BaInAl (I4/mmm)

BaInAl was built from BaMgAl (I4/mmm) by replacing Mg by In.

How was it computed?
The geometry is from r2SCAN (our DFT code, 500 eV cutoff) under symmetry constraints. Values from the hybrid HSE06 (our DFT code), PBEsol (our DFT code) and the machine-learned potential PET-OMAD-S follow a separate relaxation.

Computing times, on virtual CPUs of a shared AMD EPYC server
Method | k-points | One run
r2SCAN (our DFT code) | 8×8×8 | 45 s on 1 CPU
r2SCAN (VASP) | 8×8×8 | not given
PBEsol (our DFT code) | 8×8×8 | 32 s on 1 CPU
r2SCAN+SOC (our DFT code) | 8×8×8 | 52 s on 2 CPUs
HSE06 (our DFT code) | 7×7×7 | 30 s on 6 CPUs
PET-OMAD-S | n/a | under 1 s on 1 CPU
One run is the wall time to compute the 6-atom cell from scratch, at fixed geometry with those k-points, plus any analysis of its bands, orbitals and charges, which differs between methods.

HSE06 tends to make a metal's bands too wide and its moments too large, so a GGA is often nearer to measurement. The density of states is a broadened average over interpolated bands, and can be 20% or more from the value at the Fermi level itself.

Where are the atoms?
The crystal is tetragonal (I4/mmm). Its primitive cell in POSCAR format:
BaInAl
1.0
-3.3265 0 3.3265
-3.3265 0 -3.3265
0 -8.6552 3.3265
In Al Ba
2 2 2
Direct
0.5 0 0
0 0.5 0
0.3978 0.6022 0.2044
0.6022 0.3978 0.7956
0.1625 0.8375 0.6751
0.8375 0.1625 0.3249

What does the calculation predict?
Formation energy (eV/atom): r2SCAN gives −0.315, HSE06 gives −0.293, PBEsol gives −0.274, PET-OMAD-S gives −0.258
Volume per atom (Å³): r2SCAN gives 31.93, HSE06 gives 31.80, PBEsol gives 30.30, PET-OMAD-S gives 30.61
Bulk modulus (GPa): HSE06 gives 26, PBEsol gives 29, PET-OMAD-S gives 27
Density of states at E_F (states/eV per atom): r2SCAN gives 0.51, HSE06 gives 0.42, PBEsol gives 0.56
Shear modulus (GPa): HSE06 gives 19, PBEsol gives 20, PET-OMAD-S gives 16
Debye temperature from elasticity (K): HSE06 gives 205, PBEsol gives 208, PET-OMAD-S gives 188

It has no band gap in r2SCAN. It has none in HSE06 either.

What is known of its stability?
At 0 K, r2SCAN finds no imaginary vibration at the zone centre, though PET-OMAD-S finds it unstable, with imaginary vibration in a supercell of 48 atoms (down to 28i cm⁻¹).